Tetragonal TbPr4Ni2Sb from first principles

The starting structure is that of Tb5Pd2Bi (I4/mcm), with the Tb on one of its sites replaced by Pr, Pd replaced by Ni, and Bi replaced by Sb.

Method
VASP relaxed the atoms and the lattice in PBE, with PBE PAW potentials (Ni_pv, Sb, Pr_3, Tb_3), a 520 eV cutoff, Gaussian smearing of 0.1 eV and 5×5×5 k-points along the computed cell's own vectors. The spins are collinear and spin–orbit coupling is left out, so no moment has an orbital part. An atom's moment is the part within a sphere round it, so the atoms' moments needn't add up to the cell's.

Computing times, on virtual CPUs of a shared server
Method | k-points | Work | Runs | Total CPU time
PBE (VASP) | 5×5×5 | 1 cell of 16 atoms, relaxed | 5 | 4.8 h
A total includes any relaxation, mostly from another method's geometry, and further runs for band edges, spin states, other properties or references, whose cells and meshes can differ.

The 4f electrons of Pr are frozen in the core, as in Pr³⁺, so no computed moment includes theirs. By Hund's rules the free ion has 3.2 μB, from spin and orbit together, and a crystal's field can lower that. The 4f electrons of Tb are frozen in the core, as in Tb³⁺, so no computed moment includes theirs. By Hund's rules the free ion has 9 μB, from spin and orbit together, and a crystal's field can lower that. The PBE formation energy is against the pure elements, each relaxed by the same method, and has no fitted corrections. In a test on known compounds, such values lay typically 0.05 eV per atom from measured enthalpies, and over 0.18 in one case of ten. It doesn't show whether the crystal is stable against other compounds.

Structure
The crystal is tetragonal (I4/mcm). Its 16-atom cell in extended XYZ format, in Å:
16
Lattice="-4.0068 4.0068 6.6992 4.0068 -4.0068 6.6992 4.0068 4.0068 -6.6992" pbc="T T T"
Ni 5.048 1.041 0
Ni -1.041 2.966 6.699
Ni 2.966 1.041 6.699
Ni 1.041 2.966 0
Sb 0 0 3.35
Sb 0 0 10.049
Pr 1.275 5.282 1.831
Pr 2.732 -1.275 4.868
Pr 2.732 -1.275 8.531
Pr 2.732 1.275 1.831
Pr 2.732 1.275 -1.831
Pr 1.275 5.282 -1.831
Pr 1.275 2.732 4.868
Pr 1.275 2.732 8.531
Tb 0 0 0
Tb 0 0 6.699

Spin moments in μB, without the 4f electrons of Pr and Tb, in the same order of atoms:
PBE: 0.00 0.00 0.00 0.00 0.00 0.00 0.00 0.00 0.00 0.00 0.00 0.00 0.00 0.00 0.00 0.00

Results
Net spin moment of the 16-atom cell, without the 4f electrons of Pr and Tb: PBE gives 0.00 μB
Formation energy: PBE gives −0.465 eV/atom
Volume: PBE gives 26.89 Å³ per atom

In PBE the state given has no atom with a moment of 0.1 μB or more, and no gap or one of under 0.1 eV. Its spins started with sizes of 1.5 μB on Ni. The crystal was first relaxed from a start with parallel spins, and two other patterns of signs were then tried at that geometry. Both ended with much the same moments as the first. An order that wasn't tried may lie lower. The relaxation kept the symmetry of the atoms and their starting spins. Any distortions of under 0.02 Å were then averaged out.